Computed properties of CaAu5GaGe (Imm2)

This crystal was modelled from CaAu5Si2 (Immm) by replacing Si by Ga, then replacing 50% of the Ga by Ge in an ordered pattern.

Structure relaxed by r2SCAN in our DFT code. Also run on that structure: the hybrid HSE06 (our DFT code). Relaxed separately: PBEsol (our DFT code) and the machine-learned potential SevenNet-0.

Computing times, on virtual CPUs of a shared AMD EPYC server
Method | k-points | One run
r2SCAN (our DFT code) | 10×10×10 | 2.7 min on 2 CPUs
r2SCAN (GPAW) | 10×10×10 | not given
PBEsol (our DFT code) | 10×10×10 | 3.2 min on 1 CPU
r2SCAN-L (VASP) | 10×10×10 | not given
r2SCAN+SOC (our DFT code) | 10×10×10 | 3.6 min on 6 CPUs
HSE06 (our DFT code) | 8×8×8 | 76 s on 16 CPUs
HSEsol (our DFT code) | 8×8×8 | 89 s on 16 CPUs
SevenNet-0 | n/a | under 1 s on 1 CPU
One run is the wall time to compute the 8-atom cell from scratch, at fixed geometry with those k-points, plus any analysis of its bands, orbitals and charges, which differs between methods.

A machine-learned potential finds that this structure, once disturbed, distorts and gains at least 13 meV per atom. HSE06 tends to make a metal's bands too wide and its moments too large, so a GGA is often nearer to measurement. The density of states is a broadened average over interpolated bands, and can be 20% or more from the value at the Fermi level itself.

data_CaAu5GaGe
_symmetry_space_group_name_H-M 'Imm2'
_symmetry_Int_Tables_number 44
_cell_length_a 4.14
_cell_length_b 7.326
_cell_length_c 10.409
_cell_angle_alpha 90
_cell_angle_beta 90
_cell_angle_gamma 90
loop_
_atom_site_label
_atom_site_fract_x
_atom_site_fract_y
_atom_site_fract_z
Ge1 0.5 0 0.2494
Ga1 0 0.5 0.2474
Ca1 0 0 0.9991
Au1 0.5 0 0.4986
Au2 0 0.206 0.3642
Au3 0 0.1993 0.6385

Property | Method and value
Formation energy (eV/atom) | r2SCAN gives −0.332, PBEsol gives −0.330, SevenNet-0 gives −0.378
Volume per atom (Å³) | r2SCAN gives 19.73, PBEsol gives 19.20, SevenNet-0 gives 20.31
Density of states within 0.4 eV of E_F (states/eV per atom) | r2SCAN gives 0.34, HSE06 gives 0.30, PBEsol gives 0.36

It has no band gap in r2SCAN. It has none in HSE06 or HSEsol either.

At 0 K, PBEsol finds almost no stiffness against one strain.